Computed properties of Ta2Ni5Pd5 (Pmmm)

This crystal was built from NbNi5 (Cmmm) by making a 1 + 1 superlattice of Ni and Pd (100) planes, then replacing Nb by Ta.

How was it computed?
Structure relaxed by r2SCAN in the program VASP. Also run on that structure: MS-PBEl (VASP). Relaxed separately: PBEsol (VASP) and the machine-learned potential PET-OMat-S.

Computing times, on virtual CPUs of a shared Intel Xeon server
Method | k-points | One run
r2SCAN (VASP) | 9×9×3 | 2.4 min on 16 CPUs
PBEsol (VASP) | 9×9×3 | 2.2 min on 4 CPUs
MS-PBEl (VASP) | 9×9×3 | 7.6 min on 4 CPUs
MS2 (VASP) | 9×9×3 | 7.3 min on 4 CPUs
PET-OMat-S | n/a | under 1 s on 1 CPU
One run is the wall time to compute the 12-atom cell from scratch, at fixed geometry with those k-points, plus any analysis of its bands, orbitals and charges, which differs between methods.

The properties listed below are for a state with no moment on Ni. Optical values are for the mean permittivity over polarisations, from direct transitions, broadened by 0.1 eV or more, and lack excitons, local fields and phonons. They have a k-mesh of their own (12×12×4), which can leave them a few per cent off. Free electrons have Gaussian fillings of 0.2 eV here, and an assumed damping of 0.1 eV. In tests on known metals, the reflectance of orange or red light was typically 5 points off, but up to 30 in coloured ones such as copper and gold. In tests on known crystals, the index and extinction at 193 nm were typically 0.1 off, and at times 0.6. MS-PBEl is a meta-GGA “made simple”, meant for molecules on metals.

Where are the atoms?
data_Ta2Ni5Pd5
_symmetry_space_group_name_H-M 'Pmmm'
_symmetry_Int_Tables_number 47
_cell_length_a 3.717
_cell_length_b 3.849
_cell_length_c 11.308
_cell_angle_alpha 90
_cell_angle_beta 90
_cell_angle_gamma 90
loop_
_atom_site_label
_atom_site_fract_x
_atom_site_fract_y
_atom_site_fract_z
Pd1 0 0.5 0.5
Ni1 0.5 0.5 0
Pd2 0 0 0.3315
Ni2 0.5 0 0.1544
Pd3 0 0.5 0.1645
Ni3 0.5 0.5 0.3317
Ta1 0 0 0
Ta2 0.5 0 0.5

What is known of its stability?
At 0 K, PET-OMat-S finds no imaginary vibration in a supercell of 48 atoms.

What does the calculation predict?
Property | r2SCAN | PBEsol | PET-OMat-S | MS-PBEl
Formation energy (eV/atom) | −0.240 | −0.285 | −0.278 | n/a
Volume per atom (Å³) | 13.48 | 13.23 | 13.77 | n/a
Reflectance at 589 nm (%) | 59.6 | 60.2 | n/a | 59.7
Refractive index at 589 nm | 3.89 | 3.91 | n/a | 3.85
Extinction coefficient at 193 nm | 2.15 | 2.12 | n/a | 2.12
Bulk modulus (GPa) | n/a | n/a | 188 | n/a

It has no band gap in r2SCAN, and the states at the Fermi level are mainly Ni d and Pd d.